Computed properties of Ru5Ni (P-3m1)

Ru5Ni was built from Ru5Co (P-3m1; itself made from Ru by substitution) by replacing Co by Ni.

How was it computed?
We optimised the atoms and lattice with plane-wave PBE in Quantum ESPRESSO, keeping the symmetry. For comparison we relaxed it with the machine-learned potential SevenNet-l3i5, r2SCAN (VASP) and PBEsol (VASP).

Computing times, on virtual CPUs of a shared server
Method | k-points | One run
PBE (Quantum ESPRESSO) | 13×13×1 | 2.3 min on 8 CPUs
PBEsol (VASP) | 13×13×1 | not given
r2SCAN (VASP) | 13×13×1 | not given
SevenNet-l3i5 | n/a | under 1 s on 1 CPU
One run is the wall time to compute the 12-atom cell from scratch, at fixed geometry with those k-points, plus any analysis of its bands, orbitals and charges, which differs between methods.

The density of states is a broadened average over interpolated bands, and can be 20% or more from the value at the Fermi level itself. The properties listed below are for a state with no moment on Ni.

Where are the atoms?
Trigonal, P-3m1 (No. 164), with a = 2.710 Å, c = 25.293 Å
Ni 2d (1/3, 2/3, 0.1224)
Ru 2d (2/3, 1/3, 0.0409), 2d (2/3, 1/3, 0.2039), 2d (1/3, 2/3, 0.2872), 2d (2/3, 1/3, 0.3725), 2d (1/3, 2/3, 0.4576)

What does the calculation predict?
Formation energy (eV/atom): PBE gives 0.045, SevenNet-l3i5 gives 0.078, r2SCAN gives 0.060, PBEsol gives 0.049
Volume per atom (Å³): PBE gives 13.40, SevenNet-l3i5 gives 13.74, r2SCAN gives 13.10, PBEsol gives 12.92
Bulk modulus (GPa): SevenNet-l3i5 gives 264
Density of states within 0.4 eV of E_F (states/eV per atom): PBE gives 1.03, r2SCAN gives 0.93, PBEsol gives 0.96

It has no band gap in PBE, and the states at the Fermi level are mainly Ru d and Ni d.

What is known of its stability?
At 0 K, SevenNet-l3i5 finds no imaginary vibration at the zone centre. In PBE it is unstable against its elements.